Relaxed structures: TaMoTe4

In TaMoTe4, one Mo atom in 4 was replaced by Fe or Sb. All runs used one cell of 24 atoms, in which the atoms and the lattice relaxed.

Fe substituting for Mo in TaMoTe4 (P-6m2), 1 in 4, spin-polarized, relaxed in rev-vdW-DF2 (VASP):
{"group": "P-6m2", "cell": {"a": 7.23, "c": 13.686}, "sites": [["Fe", "1a", 0, 0, 0], ["Mo", "3j", 0.5036, 0.0072, 0], ["Ta", "1f", "2/3", "1/3", 0.5], ["Ta", "3k", 0.1754, 0.3509, 0.5], ["Te", "2g", 0, 0, 0.372], ["Te", "2i", "2/3", "1/3", 0.1328], ["Te", "6n", 0.1615, 0.3231, 0.1253], ["Te", "6n", 0.5006, 0.0011, 0.3622]]}
